Relaxed structures: IrCo4Ag

In IrCo4Ag, every Co atom was replaced by Ni, Cu or Ru. Each began in the structure of IrCo4Ag, and the atoms and the lattice relaxed within its symmetry.

IrCo4Ag (P3m1), spin-polarized, relaxed in PBEsol (our DFT code):
{"group": "P3m1", "cell": {"a": 2.604, "c": 12.562}, "sites": [["Ag", "1a", 0, 0, 0.2608], ["Co", "1a", 0, 0, 0.5908], ["Co", "1a", 0, 0, 0.8981], ["Co", "1c", "2/3", "1/3", 0.4425], ["Co", "1c", "2/3", "1/3", 0.7466], ["Ir", "1c", "2/3", "1/3", 0.0613]]}

IrCo4Ag (P3m1), spin-polarized, relaxed in optB86b-vdW (VASP):
{"group": "P3m1", "cell": {"a": 2.623, "c": 12.623}, "sites": [["Ag", "1a", 0, 0, 0.2611], ["Co", "1a", 0, 0, 0.591], ["Co", "1a", 0, 0, 0.8975], ["Co", "1c", "2/3", "1/3", 0.4431], ["Co", "1c", "2/3", "1/3", 0.7463], ["Ir", "1c", "2/3", "1/3", 0.061]]}

IrCo4Ag (P3m1), spin-polarized, relaxed in HSE06 (our DFT code):
{"group": "P3m1", "cell": {"a": 2.712, "c": 12.773}, "sites": [["Ag", "1a", 0, 0, 0.256], ["Co", "1a", 0, 0, 0.5875], ["Co", "1a", 0, 0, 0.9017], ["Co", "1c", "2/3", "1/3", 0.4398], ["Co", "1c", "2/3", "1/3", 0.7514], ["Ir", "1c", "2/3", "1/3", 0.0635]]}

IrCo4Ag (P3m1), spin-polarized, relaxed in HISS (our DFT code):
{"group": "P3m1", "cell": {"a": 2.719, "c": 12.81}, "sites": [["Ag", "1a", 0, 0, 0.2553], ["Co", "1a", 0, 0, 0.588], ["Co", "1a", 0, 0, 0.9033], ["Co", "1c", "2/3", "1/3", 0.4393], ["Co", "1c", "2/3", "1/3", 0.7503], ["Ir", "1c", "2/3", "1/3", 0.0638]]}

IrNi4Ag (P3m1), spin-polarized, relaxed in PBEsol (our DFT code):
{"group": "P3m1", "cell": {"a": 2.614, "c": 12.492}, "sites": [["Ag", "1a", 0, 0, 0.2618], ["Ir", "1c", "2/3", "1/3", 0.0622], ["Ni", "1a", 0, 0, 0.5922], ["Ni", "1a", 0, 0, 0.8983], ["Ni", "1c", "2/3", "1/3", 0.4412], ["Ni", "1c", "2/3", "1/3", 0.7443]]}

IrNi4Ag (P3m1), spin-polarized, relaxed in optB86b-vdW (VASP):
{"group": "P3m1", "cell": {"a": 2.637, "c": 12.561}, "sites": [["Ag", "1a", 0, 0, 0.2619], ["Ir", "1c", "2/3", "1/3", 0.0621], ["Ni", "1a", 0, 0, 0.5923], ["Ni", "1a", 0, 0, 0.898], ["Ni", "1c", "2/3", "1/3", 0.4415], ["Ni", "1c", "2/3", "1/3", 0.7442]]}

IrNi4Ag (P3m1), spin-polarized, relaxed in HSE06 (our DFT code):
{"group": "P3m1", "cell": {"a": 2.657, "c": 12.859}, "sites": [["Ag", "1a", 0, 0, 0.2582], ["Ir", "1c", "2/3", "1/3", 0.0626], ["Ni", "1a", 0, 0, 0.5912], ["Ni", "1a", 0, 0, 0.9048], ["Ni", "1c", "2/3", "1/3", 0.4373], ["Ni", "1c", "2/3", "1/3", 0.7459]]}

IrNi4Ag (P3m1), spin-polarized, relaxed in HISS (our DFT code):
{"group": "P3m1", "cell": {"a": 2.664, "c": 12.925}, "sites": [["Ag", "1a", 0, 0, 0.2563], ["Ir", "1c", "2/3", "1/3", 0.0626], ["Ni", "1a", 0, 0, 0.5907], ["Ni", "1a", 0, 0, 0.9071], ["Ni", "1c", "2/3", "1/3", 0.4348], ["Ni", "1c", "2/3", "1/3", 0.7486]]}

IrCu4Ag (P3m1), relaxed in PBEsol (our DFT code):
{"group": "P3m1", "cell": {"a": 2.639, "c": 12.83}, "sites": [["Ag", "1a", 0, 0, 0.2598], ["Cu", "1a", 0, 0, 0.5899], ["Cu", "1a", 0, 0, 0.9018], ["Cu", "1c", "2/3", "1/3", 0.4344], ["Cu", "1c", "2/3", "1/3", 0.7462], ["Ir", "1c", "2/3", "1/3", 0.068]]}

IrCu4Ag (P3m1), relaxed in optB86b-vdW (VASP):
{"group": "P3m1", "cell": {"a": 2.664, "c": 12.955}, "sites": [["Ag", "1a", 0, 0, 0.2595], ["Cu", "1a", 0, 0, 0.5898], ["Cu", "1a", 0, 0, 0.9021], ["Cu", "1c", "2/3", "1/3", 0.434], ["Cu", "1c", "2/3", "1/3", 0.7464], ["Ir", "1c", "2/3", "1/3", 0.0683]]}

IrCu4Ag (P3m1), relaxed in HSE06 (our DFT code):
{"group": "P3m1", "cell": {"a": 2.666, "c": 13.08}, "sites": [["Ag", "1a", 0, 0, 0.2582], ["Cu", "1a", 0, 0, 0.5897], ["Cu", "1a", 0, 0, 0.9036], ["Cu", "1c", "2/3", "1/3", 0.4337], ["Cu", "1c", "2/3", "1/3", 0.7464], ["Ir", "1c", "2/3", "1/3", 0.0684]]}

IrCu4Ag (P3m1), relaxed in HISS (our DFT code):
{"group": "P3m1", "cell": {"a": 2.662, "c": 13.06}, "sites": [["Ag", "1a", 0, 0, 0.2576], ["Cu", "1a", 0, 0, 0.5897], ["Cu", "1a", 0, 0, 0.9042], ["Cu", "1c", "2/3", "1/3", 0.4334], ["Cu", "1c", "2/3", "1/3", 0.7467], ["Ir", "1c", "2/3", "1/3", 0.0685]]}

IrRu4Ag (P3m1), relaxed in PBEsol (our DFT code):
{"group": "P3m1", "cell": {"a": 2.705, "c": 13.24}, "sites": [["Ag", "1a", 0, 0, 0.2522], ["Ir", "1c", "2/3", "1/3", 0.0687], ["Ru", "1a", 0, 0, 0.5882], ["Ru", "1a", 0, 0, 0.9087], ["Ru", "1c", "2/3", "1/3", 0.4335], ["Ru", "1c", "2/3", "1/3", 0.7488]]}

IrRu4Ag (P3m1), relaxed in optB86b-vdW (VASP):
{"group": "P3m1", "cell": {"a": 2.722, "c": 13.331}, "sites": [["Ag", "1a", 0, 0, 0.2523], ["Ir", "1c", "2/3", "1/3", 0.0686], ["Ru", "1a", 0, 0, 0.5884], ["Ru", "1a", 0, 0, 0.9083], ["Ru", "1c", "2/3", "1/3", 0.4337], ["Ru", "1c", "2/3", "1/3", 0.7488]]}

IrRu4Ag (P3m1), relaxed in HSE06 (our DFT code):
{"group": "P3m1", "cell": {"a": 2.701, "c": 13.292}, "sites": [["Ag", "1a", 0, 0, 0.2522], ["Ir", "1c", "2/3", "1/3", 0.0657], ["Ru", "1a", 0, 0, 0.5896], ["Ru", "1a", 0, 0, 0.9071], ["Ru", "1c", "2/3", "1/3", 0.437], ["Ru", "1c", "2/3", "1/3", 0.7483]]}

IrRu4Ag (P3m1), relaxed in HISS (our DFT code):
{"group": "P3m1", "cell": {"a": 2.69, "c": 13.252}, "sites": [["Ag", "1a", 0, 0, 0.2522], ["Ir", "1c", "2/3", "1/3", 0.0649], ["Ru", "1a", 0, 0, 0.5902], ["Ru", "1a", 0, 0, 0.9068], ["Ru", "1c", "2/3", "1/3", 0.438], ["Ru", "1c", "2/3", "1/3", 0.7479]]}

IrRu4Ag (P3m1), held on the lattice of IrCo4Ag, relaxed in r2SCAN (our DFT code):
{"group": "P3m1", "cell": {"a": 2.628, "c": 12.67}, "sites": [["Ag", "1a", 0, 0, 0.2525], ["Ir", "1c", "2/3", "1/3", 0.0734], ["Ru", "1a", 0, 0, 0.5864], ["Ru", "1a", 0, 0, 0.9103], ["Ru", "1c", "2/3", "1/3", 0.4288], ["Ru", "1c", "2/3", "1/3", 0.7486]]}

IrRu4Ag (P3m1), held on the lattice of IrCo4Ag, relaxed in PBEsol (our DFT code):
{"group": "P3m1", "cell": {"a": 2.604, "c": 12.562}, "sites": [["Ag", "1a", 0, 0, 0.2526], ["Ir", "1c", "2/3", "1/3", 0.0743], ["Ru", "1a", 0, 0, 0.586], ["Ru", "1a", 0, 0, 0.9107], ["Ru", "1c", "2/3", "1/3", 0.4278], ["Ru", "1c", "2/3", "1/3", 0.7486]]}

IrRu4Ag (P3m1), held on the lattice of IrCo4Ag, relaxed in optB86b-vdW (VASP):
{"group": "P3m1", "cell": {"a": 2.623, "c": 12.622}, "sites": [["Ag", "1a", 0, 0, 0.2527], ["Ir", "1c", "2/3", "1/3", 0.0744], ["Ru", "1a", 0, 0, 0.5861], ["Ru", "1a", 0, 0, 0.9104], ["Ru", "1c", "2/3", "1/3", 0.4278], ["Ru", "1c", "2/3", "1/3", 0.7485]]}

IrRu4Ag (P3m1), held on the lattice of IrCo4Ag, relaxed in HSE06 (our DFT code):
{"group": "P3m1", "cell": {"a": 2.712, "c": 12.774}, "sites": [["Ag", "1a", 0, 0, 0.2522], ["Ir", "1c", "2/3", "1/3", 0.0699], ["Ru", "1a", 0, 0, 0.5879], ["Ru", "1a", 0, 0, 0.9091], ["Ru", "1c", "2/3", "1/3", 0.4326], ["Ru", "1c", "2/3", "1/3", 0.7483]]}

IrRu4Ag (P3m1), held on the lattice of IrCo4Ag, relaxed in HISS (our DFT code):
{"group": "P3m1", "cell": {"a": 2.719, "c": 12.809}, "sites": [["Ag", "1a", 0, 0, 0.2522], ["Ir", "1c", "2/3", "1/3", 0.0683], ["Ru", "1a", 0, 0, 0.5888], ["Ru", "1a", 0, 0, 0.9083], ["Ru", "1c", "2/3", "1/3", 0.4344], ["Ru", "1c", "2/3", "1/3", 0.7479]]}
